Relaxed structures: K4ZnBi2

In K4ZnBi2, one Bi atom in 8 was replaced by As, Sb or Te. All runs used one cell of 28 atoms, in which the atoms and the lattice relaxed.

K4ZnBi2 (C2221), relaxed in r2SCAN:
{"group": "C222_1", "cell": {"a": 6.281, "b": 10.556, "c": 17.332}, "sites": [["Bi", "8c", 0.1065, 0.326, 0.1079], ["K", "4a", 0.1089, 0, 0], ["K", "4b", 0, 0.0027, 0.75], ["K", "8c", 0.0979, 0.3357, 0.8972], ["Zn", "4b", 0, 0.3333, 0.25]]}

K4ZnBi2 (C2221), relaxed in PBEsol:
{"group": "C222_1", "cell": {"a": 6.222, "b": 10.463, "c": 17.124}, "sites": [["Bi", "8c", 0.106, 0.326, 0.106], ["K", "4a", 0.1077, 0, 0], ["K", "4b", 0, 0.004, 0.75], ["K", "8c", 0.0968, 0.3359, 0.8949], ["Zn", "4b", 0, 0.3328, 0.25]]}

As substituting for Bi in K4ZnBi2 (C2221), 1 in 8, relaxed in r2SCAN:
28
Lattice="6.2224 0.0637 -0.0042 -0.1072 -10.5247 0.0416 -3.0448 5.3002 -17.1952" pbc="T T T"
K -0.632 -0.123 -17.136
K 2.536 -1.858 -15.522
Bi -0.604 -3.598 -15.368
Bi 2.561 1.672 -15.363
K -0.509 3.394 -15.343
Zn -0.007 -3.446 -12.89
Zn 3.17 1.842 -12.891
K 3.128 -5.132 -12.774
K 0.097 0.085 -12.796
Bi 3.867 2.138 -10.454
Bi 0.642 -3.175 -10.435
K 3.685 -1.428 -10.336
K 0.59 -6.743 -10.121
K 3.782 -4.964 -8.518
K 0.618 0.338 -8.45
As 0.518 -6.799 -6.767
K 0.533 -3.412 -6.783
K 3.548 -8.37 -6.745
Bi 3.677 -1.478 -6.734
Zn -0.083 -7.005 -4.577
Zn 3.08 -1.738 -4.271
K -0.044 -0.042 -4.259
K 2.854 -5.31 -4.159
Bi 5.502 -7.254 -2.105
K 2.452 -8.99 -1.765
K 5.556 -3.699 -1.795
Bi 2.38 -2.046 -1.836
K 5.59 -0.213 -0.003

As substituting for Bi in K4ZnBi2 (C2221), 1 in 8, relaxed in PBEsol:
28
Lattice="6.1746 0.0068 -0.002 -0.0114 -10.3925 0.0576 -3.0759 5.2883 -17.0276" pbc="T T T"
K -0.654 0.096 -16.968
K 2.495 -1.653 -15.324
Bi -0.639 -3.327 -15.211
Bi 2.469 1.856 -15.24
K -0.559 3.557 -15.15
Zn 3.116 1.806 -12.773
K 3.076 -5.087 -12.672
Zn -0.009 -3.383 -12.739
K 0.062 0.114 -12.678
Bi 0.622 -3.295 -10.269
K 3.657 -1.598 -10.273
Bi 3.755 1.909 -10.308
K 0.606 -6.819 -10.03
K 3.735 -5.097 -8.444
K 0.643 0.145 -8.368
As 0.66 -6.901 -6.707
K 0.562 -3.539 -6.672
Bi 3.713 -1.676 -6.685
K 3.659 1.94 -6.69
Zn 0.031 -6.926 -4.512
Zn 3.073 -1.723 -4.218
K -0.022 -0.023 -4.218
K 2.959 -5.247 -4.139
Bi 5.576 -7.062 -2.024
K 2.533 -8.737 -1.753
K 5.57 -3.541 -1.814
Bi 2.426 -1.867 -1.755
K 5.551 -0.073 -0.011

Sb substituting for Bi in K4ZnBi2 (C2221), 1 in 8, relaxed in r2SCAN:
28
Lattice="6.2712 0.001 -0.0058 -0.0016 -10.5323 0.0021 -3.1186 5.2691 -17.2943" pbc="T T T"
K -0.677 0.003 -17.285
K 2.529 -1.744 -15.543
K -0.597 3.527 -15.498
Bi -0.658 -3.443 -15.444
Bi 2.484 1.817 -15.446
K 3.153 -5.24 -12.954
Zn 0.011 -3.509 -12.981
K 0.031 0.029 -12.95
Zn 3.155 1.754 -12.984
Bi 0.677 -3.413 -10.519
Bi 3.825 1.852 -10.524
K 0.635 -6.98 -10.365
K 3.76 -1.713 -10.425
K 3.834 -5.266 -8.628
K 0.697 0.04 -8.621
K 0.623 -3.55 -6.877
K 3.763 1.777 -6.869
Sb 0.682 -7.087 -6.764
Bi 3.814 -1.811 -6.783
Zn -0.002 -7.021 -4.382
K 3.089 -5.298 -4.304
Zn 3.141 -1.753 -4.322
K 0.01 -0.021 -4.333
Bi 5.604 -7.114 -1.926
Bi 2.454 -1.85 -1.866
K 2.523 -8.817 -1.781
K 5.644 -3.548 -1.8
K 5.59 -0.024 -0.011

Sb substituting for Bi in K4ZnBi2 (C2221), 1 in 8, relaxed in PBEsol:
28
Lattice="6.2144 -0.0006 -0.0055 0.001 -10.4384 0.0047 -3.0924 5.2273 -17.087" pbc="T T T"
K -0.667 0.014 -17.078
Bi -0.653 -3.4 -15.284
K 2.509 -1.715 -15.319
Bi 2.458 1.814 -15.297
K -0.59 3.51 -15.27
K 3.12 -5.172 -12.795
Zn 0.01 -3.465 -12.821
K 0.029 0.052 -12.794
Zn 3.123 1.75 -12.834
Bi 0.67 -3.382 -10.357
Bi 3.787 1.835 -10.371
K 0.626 -6.916 -10.268
K 3.722 -1.696 -10.338
K 3.795 -5.22 -8.523
K 0.688 0.034 -8.514
K 0.614 -3.53 -6.753
K 3.726 1.755 -6.755
Sb 0.681 -7.032 -6.712
Bi 3.78 -1.802 -6.731
Zn 0.002 -6.967 -4.331
K 3.066 -5.272 -4.251
Zn 3.111 -1.746 -4.269
K 0.007 -0.038 -4.277
Bi 5.559 -7.05 -1.872
K 2.507 -8.739 -1.794
K 5.599 -3.516 -1.82
Bi 2.435 -1.831 -1.808
K 5.543 -0.02 -0.009

Te substituting for Bi in K4ZnBi2 (C2221), 1 in 8, relaxed in r2SCAN:
28
Lattice="6.3704 -0.2145 0.0926 0.3578 -10.4303 0.2051 -3.6289 5.6611 -17.4588" pbc="T T T"
K -1.039 0.601 -17.118
K 2.273 -1.365 -15.56
Bi 2.166 2.252 -15.452
K -0.885 4.096 -15.538
Bi -0.999 -2.78 -15.237
K -0.227 0.332 -12.972
Zn 2.928 1.914 -13.033
K 2.99 -5.017 -12.913
Zn -0.167 -3.211 -12.849
Bi 3.4 1.751 -10.533
Bi 0.48 -3.415 -10.384
K 3.651 -1.773 -10.437
K 0.543 -6.942 -10.232
K 3.604 -5.187 -8.617
K 0.606 -0.083 -8.607
K 3.759 1.74 -6.929
K 0.379 -3.582 -6.703
Bi 3.705 -1.828 -6.743
Te 0.995 -7.125 -6.616
K 0.265 0.244 -4.376
Zn -0.377 -6.608 -4.338
Zn 3.315 -1.765 -4.22
K 2.828 -5.265 -4.015
Bi 0.301 -7.128 -1.852
K 5.916 -3.801 -1.704
Bi 2.763 -1.908 -1.731
K 3.459 -8.764 -1.448
K 6.136 -0.265 -0.06

Te substituting for Bi in K4ZnBi2 (C2221), 1 in 8, relaxed in PBEsol:
28
Lattice="6.2886 -0.0714 0.0475 0.1199 -10.3714 0.1738 -3.3401 5.5086 -17.2158" pbc="T T T"
K -0.905 0.278 -16.952
K 2.353 -1.518 -15.344
Bi 2.35 2.042 -15.289
K -0.686 3.78 -15.344
Bi -0.838 -3.073 -15.204
Zn -0.067 -3.239 -12.764
K -0.074 0.264 -12.817
Zn 3.067 1.932 -12.841
K 3.094 -4.935 -12.728
Bi 3.705 2.013 -10.371
Bi 0.605 -3.141 -10.296
K 3.692 -1.517 -10.319
K 0.632 -6.661 -10.234
K 0.586 0.242 -8.577
K 3.85 -4.947 -8.415
K 3.633 1.963 -6.815
K 0.591 -3.274 -6.681
Bi 3.801 -1.538 -6.695
Te 0.671 -6.781 -6.644
Zn -0.614 -6.744 -4.327
K 0.129 0.083 -4.265
Zn 3.22 -1.781 -4.216
K 2.537 -5.34 -3.867
Bi -0.058 -7.207 -1.823
Bi 2.446 -2.046 -1.79
K 5.603 -3.755 -1.728
K 3.089 -8.875 -1.602
K 5.916 -0.224 0.011
